Relaxed structures: TaNO

Biaxial strain was applied to TaNO in the (001) plane. Positive strain is tensile. The atoms and the rest of the lattice relaxed, so that the only stress is the imposed one.

TaNO (C2/m), -1.6% biaxial strain in the (001) plane, relaxed in r2SCAN (VASP):
{"group": "C2/m", "cell": {"a": 12.877, "b": 3.802, "c": 6.787, "beta": 107.29}, "sites": [["N", "4i", 0.0548, 0.5, 0.8684], ["N", "4i", 0.2414, 0, 0.8533], ["O", "4i", 0.1359, 0.5, 0.5066], ["O", "4i", 0.1375, 0, 0.2176], ["Ta", "4i", 0.1024, 0.5, 0.2104], ["Ta", "4i", 0.1876, 0.5, 0.8011]]}

TaNO (C2/m), -1.6% biaxial strain in the (001) plane, relaxed in PBEsol (VASP):
{"group": "C2/m", "cell": {"a": 12.847, "b": 3.804, "c": 6.756, "beta": 107.25}, "sites": [["N", "4i", 0.0547, 0.5, 0.8679], ["N", "4i", 0.2411, 0, 0.8543], ["O", "4i", 0.1369, 0.5, 0.5062], ["O", "4i", 0.1376, 0, 0.2164], ["Ta", "4i", 0.1028, 0.5, 0.2083], ["Ta", "4i", 0.1886, 0.5, 0.8017]]}

TaNO (C2/m), -0.8% biaxial strain in the (001) plane, relaxed in r2SCAN (VASP):
{"group": "C2/m", "cell": {"a": 12.982, "b": 3.833, "c": 6.758, "beta": 107.47}, "sites": [["N", "4i", 0.0545, 0.5, 0.8655], ["N", "4i", 0.2414, 0, 0.8529], ["O", "4i", 0.1362, 0, 0.2136], ["O", "4i", 0.1383, 0.5, 0.5066], ["Ta", "4i", 0.1024, 0.5, 0.209], ["Ta", "4i", 0.1882, 0.5, 0.8032]]}

TaNO (C2/m), -0.8% biaxial strain in the (001) plane, relaxed in PBEsol (VASP):
{"group": "C2/m", "cell": {"a": 12.951, "b": 3.835, "c": 6.725, "beta": 107.43}, "sites": [["N", "4i", 0.0545, 0.5, 0.8649], ["N", "4i", 0.2411, 0, 0.8535], ["O", "4i", 0.1363, 0, 0.2123], ["O", "4i", 0.1392, 0.5, 0.506], ["Ta", "4i", 0.1027, 0.5, 0.2066], ["Ta", "4i", 0.1892, 0.5, 0.8037]]}

TaNO (C2/m), +0.8% biaxial strain in the (001) plane, relaxed in r2SCAN (VASP):
{"group": "C2/m", "cell": {"a": 13.192, "b": 3.895, "c": 6.709, "beta": 107.87}, "sites": [["N", "4i", 0.054, 0.5, 0.8609], ["N", "4i", 0.2415, 0, 0.852], ["O", "4i", 0.1339, 0, 0.2081], ["O", "4i", 0.142, 0.5, 0.5064], ["Ta", "4i", 0.1023, 0.5, 0.2064], ["Ta", "4i", 0.1888, 0.5, 0.8066]]}

TaNO (C2/m), +0.8% biaxial strain in the (001) plane, relaxed in PBEsol (VASP):
{"group": "C2/m", "cell": {"a": 13.16, "b": 3.897, "c": 6.675, "beta": 107.82}, "sites": [["N", "4i", 0.0541, 0.5, 0.86], ["N", "4i", 0.2412, 0, 0.852], ["O", "4i", 0.134, 0, 0.2064], ["O", "4i", 0.1429, 0.5, 0.5057], ["Ta", "4i", 0.1024, 0.5, 0.2037], ["Ta", "4i", 0.1901, 0.5, 0.8068]]}

TaNO (C2/m), +1.6% biaxial strain in the (001) plane, relaxed in r2SCAN (VASP):
{"group": "C2/m", "cell": {"a": 13.296, "b": 3.926, "c": 6.688, "beta": 108.08}, "sites": [["N", "4i", 0.0539, 0.5, 0.8591], ["N", "4i", 0.2415, 0, 0.8517], ["O", "4i", 0.1328, 0, 0.2061], ["O", "4i", 0.1435, 0.5, 0.5064], ["Ta", "4i", 0.1023, 0.5, 0.2054], ["Ta", "4i", 0.1888, 0.5, 0.808]]}

TaNO (C2/m), +1.6% biaxial strain in the (001) plane, relaxed in PBEsol (VASP):
{"group": "C2/m", "cell": {"a": 13.264, "b": 3.928, "c": 6.655, "beta": 108.03}, "sites": [["N", "4i", 0.054, 0.5, 0.8582], ["N", "4i", 0.2412, 0, 0.8514], ["O", "4i", 0.1331, 0, 0.2045], ["O", "4i", 0.1443, 0.5, 0.5057], ["Ta", "4i", 0.1023, 0.5, 0.2025], ["Ta", "4i", 0.1902, 0.5, 0.8083]]}

TaNO (C2/m), +1.6% biaxial strain in the (001) plane, other dimensions held, relaxed in r2SCAN (VASP):
{"group": "C2/m", "cell": {"a": 13.296, "b": 3.926, "c": 6.742, "beta": 107.93}, "sites": [["N", "4i", 0.0539, 0.5, 0.8604], ["N", "4i", 0.2419, 0, 0.8526], ["O", "4i", 0.1328, 0, 0.2075], ["O", "4i", 0.143, 0.5, 0.5071], ["Ta", "4i", 0.1025, 0.5, 0.2076], ["Ta", "4i", 0.1882, 0.5, 0.8079]]}

TaNO (C2/m), +1.6% biaxial strain in the (001) plane, other dimensions held, relaxed in PBEsol (VASP):
{"group": "C2/m", "cell": {"a": 13.264, "b": 3.928, "c": 6.708, "beta": 107.89}, "sites": [["N", "4i", 0.054, 0.5, 0.8598], ["N", "4i", 0.2415, 0, 0.8525], ["O", "4i", 0.1332, 0, 0.2059], ["O", "4i", 0.1437, 0.5, 0.5064], ["Ta", "4i", 0.1026, 0.5, 0.2046], ["Ta", "4i", 0.1895, 0.5, 0.8081]]}
